Relaxed structures: LaSi2

In LaSi2, one La atom in 10 was replaced by Lu or Hf. All runs used one cell of 30 atoms, in which the atoms and the lattice relaxed.

Lu substituting for La in LaSi2 (I41/amd), 1 in 10, relaxed in PBE (VASP):
{"group": "I-4", "cell": {"a": 9.628, "c": 13.843}, "sites": [["La", "2a", 0, 0, 0], ["La", "8g", 0.1005, 0.1997, 0.2498], ["La", "8g", 0.1012, 0.7011, 0.4992], ["Lu", "2d", 0, 0.5, 0.75], ["Si", "4e", 0, 0, 0.4147], ["Si", "4f", 0, 0.5, 0.1651], ["Si", "8g", 0.096, 0.2037, 0.666], ["Si", "8g", 0.0971, 0.6943, 0.9129], ["Si", "8g", 0.0997, 0.6995, 0.0837], ["Si", "8g", 0.101, 0.2036, 0.8348]]}

Hf substituting for La in LaSi2 (I41/amd), 1 in 10, relaxed in PBE (VASP):
{"group": "I-4", "cell": {"a": 9.537, "c": 13.935}, "sites": [["Hf", "2d", 0, 0.5, 0.75], ["La", "2a", 0, 0, 0], ["La", "8g", 0.1007, 0.1991, 0.2495], ["La", "8g", 0.1033, 0.7032, 0.498], ["Si", "4e", 0, 0, 0.4145], ["Si", "4f", 0, 0.5, 0.1654], ["Si", "8g", 0.0925, 0.2075, 0.6673], ["Si", "8g", 0.0934, 0.6885, 0.9104], ["Si", "8g", 0.099, 0.6988, 0.082], ["Si", "8g", 0.1027, 0.2057, 0.8344]]}
